Relaxed structures: Mo5CrC6

In Mo5CrC6, one C atom in 12 (next to 1 Cr and 5 Mo) was replaced by P or S. All runs used one cell of 24 atoms, in which the atoms and the lattice relaxed.

Mo5CrC6 (Imm2), relaxed in r2SCAN:
{"group": "Imm2", "cell": {"a": 2.887, "b": 16.699, "c": 4.99}, "sites": [["C", "4d", 0, 0.0814, 0.3285], ["C", "4d", 0, 0.2501, 0.333], ["C", "4d", 0, 0.4206, 0.3392], ["Cr", "2a", 0, 0, 0.9998], ["Mo", "2b", 0, 0.5, 0.0002], ["Mo", "4d", 0, 0.1645, 0.9998], ["Mo", "4d", 0, 0.334, 0.9995]]}

Mo5CrC6 (Imm2), relaxed in PBEsol:
{"group": "Imm2", "cell": {"a": 2.866, "b": 16.637, "c": 4.955}, "sites": [["C", "4d", 0, 0.0813, 0.672], ["C", "4d", 0, 0.2501, 0.667], ["C", "4d", 0, 0.4206, 0.6604], ["Cr", "2a", 0, 0, 0.9999], ["Mo", "2b", 0, 0.5, 0.9999], ["Mo", "4d", 0, 0.1646, 0.0003], ["Mo", "4d", 0, 0.3341, 0.0005]]}

Mo5CrC6 (Imm2), relaxed in HSE06:
{"group": "Imm2", "cell": {"a": 2.863, "b": 16.598, "c": 4.946}, "sites": [["C", "4d", 0, 0.079, 0.6599], ["C", "4d", 0, 0.2499, 0.667], ["C", "4d", 0, 0.4187, 0.6719], ["Cr", "2b", 0, 0.5, 0.0003], ["Mo", "2a", 0, 0, 0.0001], ["Mo", "4d", 0, 0.166, 0.0006], ["Mo", "4d", 0, 0.3355, 0.0003]]}

P substituting for C (next to 1 Cr and 5 Mo) in Mo5CrC6 (Imm2), 1 in 12, relaxed in r2SCAN:
24
Lattice="2.9152 -0.0112 -5.0486 2.9162 0.011 5.0491 -1.4578 -8.4674 -2.5432" pbc="T T T"
Mo 2.87 -5.612 -5.08
Cr 2.916 -0.07 -4.965
C 1.458 -7.092 -4.22
C 1.457 -4.216 -4.204
Mo 1.52 -0.057 -2.581
Mo 4.31 -0.057 -2.581
Mo 1.458 -5.678 -2.536
Mo 4.373 -5.602 -2.457
Mo 1.454 -2.816 -2.532
C -0.012 -7.106 -1.711
C 2.927 -7.107 -1.71
C 0.015 -4.21 -1.692
C 2.901 -4.209 -1.69
C 2.915 -1.415 -1.665
Mo 2.961 -5.601 -0.031
Mo 0.005 -2.784 -0.014
Mo 2.912 -2.783 -0.007
Cr 2.917 -0.004 -0.006
C 1.458 -4.214 0.834
C 1.463 -1.376 0.795
C 4.369 -1.376 0.795
P 1.457 -7.113 0.901
Mo 1.463 -2.801 2.514
C 2.917 -1.387 3.368

P substituting for C (next to 1 Cr and 5 Mo) in Mo5CrC6 (Imm2), 1 in 12, relaxed in PBEsol:
24
Lattice="2.8942 -0.0103 -5.0122 2.8948 0.0101 5.0125 -1.4471 -8.4356 -2.5234" pbc="T T T"
Mo 2.849 -5.591 -5.044
Cr 2.895 -0.073 -4.93
C 1.447 -7.065 -4.186
C 1.447 -4.2 -4.172
Mo 1.509 -0.057 -2.562
Mo 4.279 -0.058 -2.562
Mo 1.447 -5.655 -2.517
Mo 1.443 -2.803 -2.513
Mo 4.342 -5.578 -2.439
C -0.01 -7.08 -1.701
C 2.905 -7.081 -1.701
C 0.016 -4.191 -1.679
C 2.878 -4.191 -1.678
C 2.894 -1.408 -1.648
Mo 2.94 -5.581 -0.032
Mo 0.004 -2.776 -0.012
Mo 2.891 -2.776 -0.006
Cr 2.895 -0.004 -0.008
C 1.447 -4.202 0.829
C 1.455 -1.373 0.787
C 4.335 -1.372 0.787
P 1.447 -7.087 0.898
Mo 1.452 -2.79 2.497
C 2.896 -1.377 3.349

P substituting for C (next to 1 Cr and 5 Mo) in Mo5CrC6 (Imm2), 1 in 12, relaxed in HSE06:
24
Lattice="2.8899 -0.0112 -5.0049 2.8913 0.0108 5.0057 -1.4451 -8.4214 -2.5212" pbc="T T T"
Mo 2.846 -5.581 -5.035
Cr 2.89 -0.067 -4.921
C 1.445 -7.056 -4.185
C 1.445 -4.194 -4.168
Mo 1.507 -0.057 -2.559
Mo 4.273 -0.057 -2.559
Mo 1.445 -5.648 -2.515
Mo 1.441 -2.799 -2.509
Mo 4.336 -5.568 -2.437
C -0.015 -7.076 -1.699
C 2.906 -7.076 -1.699
C 0.015 -4.186 -1.676
C 2.876 -4.186 -1.675
C 2.89 -1.406 -1.65
Mo 2.935 -5.571 -0.03
Mo 0.005 -2.769 -0.013
Mo 2.887 -2.768 -0.007
Cr 2.892 -0.004 -0.005
C 1.445 -4.194 0.828
C 1.451 -1.364 0.786
C 4.331 -1.365 0.785
P 1.445 -7.079 0.899
Mo 1.45 -2.784 2.493
C 2.892 -1.375 3.343

S substituting for C (next to 1 Cr and 5 Mo) in Mo5CrC6 (Imm2), 1 in 12, relaxed in r2SCAN:
24
Lattice="2.9141 -0.0108 -5.0433 2.914 0.0108 5.0433 -1.457 -8.4576 -2.5398" pbc="T T T"
Mo 2.872 -5.606 -5.076
Cr 2.914 -0.063 -4.968
C 1.457 -7.084 -4.215
C 1.457 -4.214 -4.205
Mo 1.514 -0.056 -2.573
Mo 4.314 -0.056 -2.573
Mo 1.457 -5.672 -2.531
Mo 4.371 -5.602 -2.458
Mo 1.455 -2.813 -2.53
C -0.008 -7.096 -1.705
C 2.922 -7.096 -1.705
C 0.01 -4.212 -1.688
C 2.904 -4.212 -1.687
C 2.914 -1.409 -1.667
Mo 2.957 -5.596 -0.032
Mo 0.003 -2.782 -0.013
Mo 2.911 -2.78 -0.007
Cr 2.914 -0.003 -0.003
C 1.457 -4.211 0.832
C 1.459 -1.369 0.796
C 4.369 -1.369 0.796
S 1.457 -7.099 0.894
Mo 1.459 -2.799 2.511
C 2.914 -1.387 3.364

S substituting for C (next to 1 Cr and 5 Mo) in Mo5CrC6 (Imm2), 1 in 12, relaxed in PBEsol:
24
Lattice="2.8928 -0.0098 -5.0071 2.8928 0.0098 5.0071 -1.4465 -8.4222 -2.52" pbc="T T T"
Mo 2.852 -5.585 -5.038
Cr 2.893 -0.063 -4.936
C 1.446 -7.055 -4.18
C 1.447 -4.196 -4.172
Mo 1.501 -0.055 -2.553
Mo 4.284 -0.055 -2.553
Mo 1.446 -5.646 -2.512
Mo 1.444 -2.798 -2.511
Mo 4.339 -5.577 -2.441
C -0.007 -7.068 -1.696
C 2.899 -7.068 -1.696
C 0.012 -4.191 -1.676
C 2.881 -4.192 -1.675
C 2.893 -1.401 -1.649
Mo 2.934 -5.575 -0.031
Mo 0.003 -2.773 -0.011
Mo 2.89 -2.772 -0.006
Cr 2.893 -0.004 -0.005
C 1.446 -4.196 0.828
C 1.45 -1.365 0.789
C 4.336 -1.364 0.788
S 1.446 -7.069 0.89
Mo 1.449 -2.786 2.494
C 2.893 -1.378 3.345

S substituting for C (next to 1 Cr and 5 Mo) in Mo5CrC6 (Imm2), 1 in 12, relaxed in HSE06:
24
Lattice="2.8898 -0.0107 -4.9999 2.8895 0.0107 4.9997 -1.4447 -8.4037 -2.5179" pbc="T T T"
Mo 2.849 -5.571 -5.03
Cr 2.89 -0.059 -4.926
C 1.445 -7.041 -4.178
C 1.445 -4.189 -4.167
Mo 1.501 -0.056 -2.551
Mo 4.279 -0.056 -2.551
Mo 1.445 -5.635 -2.509
Mo 1.443 -2.794 -2.508
Mo 4.334 -5.565 -2.438
C -0.01 -7.056 -1.694
C 2.899 -7.057 -1.694
C 0.011 -4.185 -1.673
C 2.879 -4.185 -1.673
C 2.889 -1.399 -1.651
Mo 2.931 -5.561 -0.03
Mo 0.003 -2.764 -0.012
Mo 2.886 -2.763 -0.007
Cr 2.89 -0.004 -0.003
C 1.444 -4.188 0.827
C 1.447 -1.356 0.786
C 4.332 -1.356 0.786
S 1.445 -7.056 0.888
Mo 1.447 -2.78 2.49
C 2.89 -1.374 3.339
